Relaxed structures: ZrTiO4

Films of ZrTiO4 with (100) faces were cut to different thicknesses. Each has the bulk's composition, and bare surfaces. The in-plane lattice was held at the bulk's, and all atoms relaxed.

ZrTiO4 (P-421m), relaxed in LDA+U (SIESTA):
{"group": "P-42_1m", "cell": {"a": 4.691, "c": 6.209}, "sites": [["O", "4e", 0.1897, 0.6897, 0.8615], ["O", "4e", 0.1993, 0.6993, 0.388], ["Ti", "2c", 0, 0.5, 0.6196], ["Zr", "2c", 0, 0.5, 0.1293]]}

The (100) surface of ZrTiO4 (P-421m), 4.7 Å film, relaxed in LDA+U (SIESTA):
12
Lattice="4.6911 0 0 0 6.2085 0 0 0 17.241" pbc="T T F"
O 3.116 3.775 6.522
O 3.245 0.862 6.616
Ti 2.581 2.327 7.512
Zr 2.54 5.418 7.467
O 1.308 0.839 8.179
O 1.283 3.816 8.227
O 3.629 2.393 9.014
O 3.653 5.369 9.062
Ti 0.235 3.882 9.729
Zr 0.195 0.791 9.774
O 0.9 5.346 10.625
O 0.771 2.433 10.719

The (100) surface of ZrTiO4 (P-421m), 7.1 Å film, relaxed in LDA+U (SIESTA):
18
Lattice="4.6911 0 0 0 6.2085 0 0 0 19.6022" pbc="T T F"
O 2.915 3.769 6.474
O 3.137 0.871 6.609
Ti 2.454 2.325 7.51
Zr 2.409 5.416 7.462
O 1.252 0.845 8.2
O 1.229 3.838 8.325
O 3.666 2.408 8.953
O 3.699 5.366 8.967
Zr 0 0.8 9.801
Ti 0 3.866 9.801
O 1.025 2.408 10.649
O 0.992 5.366 10.635
O 3.463 3.838 11.277
O 3.44 0.845 11.402
Ti 2.237 2.325 12.092
Zr 2.282 5.416 12.14
O 1.554 0.871 12.993
O 1.776 3.769 13.129

The (100) surface of ZrTiO4 (P-421m), 9.4 Å film, relaxed in LDA+U (SIESTA):
24
Lattice="4.6911 0 0 0 6.2085 0 0 0 21.9635" pbc="T T F"
O 2.953 3.761 6.466
O 3.207 0.867 6.598
Ti 2.532 2.313 7.507
Zr 2.492 5.419 7.459
O 1.316 0.835 8.199
O 1.304 3.842 8.351
O 3.741 2.407 8.926
O 3.76 5.359 8.956
Zr 0.105 0.803 9.807
Ti 0.117 3.852 9.789
O 0.997 2.41 10.698
O 0.932 5.355 10.701
O 3.277 0.853 11.263
O 3.342 3.799 11.266
Ti 2.463 2.357 12.175
Zr 2.451 5.405 12.157
O 1.414 0.849 13.008
O 1.395 3.801 13.037
O 3.65 2.367 13.613
O 3.661 5.373 13.765
Zr 0.146 0.79 14.505
Ti 0.187 3.895 14.456
O 0.861 5.342 15.365
O 0.608 2.448 15.498
